Tetragonal Zr5RuAl4 from first principles

Zr5RuAl4 was derived from Sc5RuAl4 (P4/mmm) by replacing Sc by Zr.

Method
Our DFT code relaxed the cell in r2SCAN, with our DFT code's soft PAW datasets, plane waves to 500 eV, Gaussian smearing of 0.1 eV. A copy was also relaxed with PBEsol (our DFT code).

Computing times, on virtual CPUs of a shared AMD EPYC server
Method | k-points | One run
r2SCAN (our DFT code) | 10×10×2 | 50 s on 1 CPU
PBEsol (our DFT code) | 10×10×2 | 38 s on 1 CPU
MS-PBEl (VASP) | 10×10×2 | not given
r2SCAN+D3(BJ) (our DFT code) | 10×10×2 | 36 s on 1 CPU
HSE06 (our DFT code) | 10×10×2 | 35 s on 6 CPUs
HSEsol (our DFT code) | 10×10×2 | 38 s on 6 CPUs
PBEsol+DMFT (w2dynamics) | 12×12×2 | not given
One run is the wall time to compute the 10-atom cell from scratch, at fixed geometry with those k-points, plus any analysis of its bands, orbitals and charges, which differs between methods. DMFT's k-points and times are for primitive cells, which can have fewer atoms, and one run covers its bands and all the iterations of its loop.

The cell's proportions changed by 27% as it relaxed. The resistivity is only the part that phonons cause in a perfect, ordered crystal, by the Boltzmann equation with harmonic phonons and no thermal expansion. In tests, half of 74 compounds measured 1.1 to 2 times r2SCAN's value, or 1.2 to 2.1 times PBEsol's, in part from their defects. A quarter measured more, carbides often several times as much, and a few about a third less than was computed. With a mean free path under about 3 nm a real metal's resistivity begins to saturate. That is left out, and may be why PBEsol puts titanium's and vanadium's about 25% high. The mean over directions is the inverse of the mean conductivity, and is near a polycrystal's value.

Structure
The crystal is tetragonal (P4/mmm). Its primitive cell in POSCAR format:
Zr5RuAl4
1.0
3.0864 0 0
0 3.0864 0
0 0 19.9485
Al Zr Ru
4 5 1
Direct
0.5 0.5 0.1033
0.5 0.5 0.8967
0.5 0.5 0.3088
0.5 0.5 0.6912
0 0 0
0 0 0.2061
0 0 0.7939
0 0 0.4138
0 0 0.5862
0.5 0.5 0.5

Stability
At 0 K, r2SCAN finds an imaginary vibration in a supercell of 320 atoms, which may only come from too few k-points, though PBEsol finds no imaginary vibration in a supercell of 320 atoms.

Properties
Property | Method and value
Formation energy (eV/atom) | r2SCAN gives −0.484, PBEsol gives −0.449
Volume per atom (Å³) | r2SCAN gives 19.00, PBEsol gives 18.54
Resistivity from phonons at 300 K (mean over directions), in μΩ cm | PBEsol gives 62.2
Bulk modulus (GPa) | PBEsol gives 118

It has no band gap in r2SCAN, and the states at the Fermi level are mainly Zr d. It has none in HSE06 or HSEsol either. Dynamical mean-field theory (PBEsol+DMFT in w2dynamics; U = 4.7 eV and J = 0.62 eV on Ru d) describes the paramagnet at 600 K. Such results depend on U and J. The paramagnet is a Fermi liquid. It has a mass enhancement of 1.0 and no large unscreened d moment.